Computed properties of Au5Si (P-62m)

Au5Si was modelled from Cu5Si (P-62m) by replacing Cu by Au.

Method
The DFT code relaxed the cell in PBEsol, with the DFT code's soft PAW datasets, plane waves to 420 eV, Gaussian smearing of 0.1 eV.

Computing times, on virtual CPUs of a shared AMD EPYC server
Method | k-points | One run
PBEsol | 9×9×9 | 37 s on 1 CPU
r2SCAN | 9×9×9 | 54 s on 1 CPU
HSE06 | 7×7×7 | 61 s on 4 CPUs
HISS+SOC | 7×7×7 | 2.1 min on 16 CPUs
One run is the wall time to compute the 6-atom cell from scratch, at fixed geometry with those k-points, plus any analysis of its bands, orbitals and charges, which differs between methods.

A machine-learned potential finds that this structure, once disturbed, distorts and gains at least 69 meV per atom. PBEsol: This metal's shear constants change too much with the k-mesh or smearing to give. The plasma energy is the unscreened one, from the bands' slopes on the Fermi surface, which was sampled on a fine grid of its own, and not on the k-mesh. It is not the plasmon's energy, which is shifted by transitions between bands. Among metals that have been measured, Drude fits to optical data mostly come within 10% of such values for simple and noble metals. They are up to about 40% lower for transition metals and their compounds, and lower still for strongly correlated ones. The mean over directions is a root mean square. Spin-orbit coupling can matter with Au: in tests on metals with 5d elements, it lowered the plasma energy by 5% typically and 17% at most. The product ρλ of resistivity and mean free path follows from the Fermi surface alone, which was sampled on a fine grid of its own, and not on the k-mesh. It assumes one mean free path λ for all electrons, and gives neither ρ nor λ by itself. The smaller it is, the less resistivity a thin film's or wire's surfaces add. As a guide to real films it is rough: among metals that have been measured, fits to resistivity against thickness match it for some, and are larger for most, at times tenfold. The mean over directions is a harmonic one. Spin-orbit coupling can matter with Au: in tests on W and Pt, it raised ρλ by 10 to 25%.

Properties
Property | PBEsol
Formation energy (eV/atom) | 0.054
Volume per atom (Å³) | 16.69
Drude plasma energy (mean over directions), in eV | 6.38
Resistivity times mean free path, ρλ (mean over directions), in 10⁻¹⁶ Ω m² | 11.10

It has no band gap in PBEsol. It has none in HSE06 or HISS+SOC either.

Stability
At 0 K, the machine-learned potential PET-OMat-S finds it unstable against strain. In PBEsol it is unstable against its elements.

Structure
The crystal is hexagonal (P-62m). Its primitive cell in extended XYZ format, in Å:
6
Lattice="4.9534 0 0 -2.4767 4.2898 0 0 0 4.7138" pbc="T T T"
Si 0 0 0
Au 0 2.86 0
Au 2.477 1.43 0
Au 1.617 0 2.357
Au 1.668 2.889 2.357
Au -0.809 1.4 2.357